Relaxed structures: ZrWN2

Biaxial strain was applied to ZrWN2 in the (0001) plane. Positive strain is tensile. The atoms and the rest of the lattice relaxed, so that the only stress is the imposed one.

ZrWN2 (P-6), -1% biaxial strain in the (0001) plane, relaxed in PBE (VASP):
{"group": "P-6", "cell": {"a": 5.237, "c": 5.91}, "sites": [["N", "3j", 0.0153, 0.4128, 0], ["N", "3k", 0.016, 0.39, 0.5], ["W", "1b", 0, 0, 0.5], ["W", "2h", "1/3", "2/3", 0.2494], ["Zr", "1a", 0, 0, 0], ["Zr", "2i", "2/3", "1/3", 0.2505]]}

ZrWN2 (P-6), -2% biaxial strain in the (0001) plane, relaxed in PBE (VASP):
{"group": "P-6", "cell": {"a": 5.184, "c": 5.944}, "sites": [["N", "3j", 0.0148, 0.4142, 0], ["N", "3k", 0.0153, 0.3914, 0.5], ["W", "1b", 0, 0, 0.5], ["W", "2h", "1/3", "2/3", 0.2496], ["Zr", "1a", 0, 0, 0], ["Zr", "2i", "2/3", "1/3", 0.2506]]}

ZrWN2 (P-6), -3% biaxial strain in the (0001) plane, relaxed in PBE (VASP):
{"group": "P-6", "cell": {"a": 5.131, "c": 5.983}, "sites": [["N", "3j", 0.0144, 0.4158, 0], ["N", "3k", 0.0145, 0.3928, 0.5], ["W", "1b", 0, 0, 0.5], ["W", "2h", "1/3", "2/3", 0.25], ["Zr", "1a", 0, 0, 0], ["Zr", "2i", "2/3", "1/3", 0.2506]]}

ZrWN2 (P-6), -3% biaxial strain in the (0001) plane, other dimensions held, relaxed in PBE (VASP):
{"group": "P-6", "cell": {"a": 5.131, "c": 5.879}, "sites": [["N", "3j", 0.0143, 0.4152, 0], ["N", "3k", 0.0146, 0.3927, 0.5], ["W", "1b", 0, 0, 0.5], ["W", "2h", "1/3", "2/3", 0.25], ["Zr", "1a", 0, 0, 0], ["Zr", "2i", "2/3", "1/3", 0.2507]]}
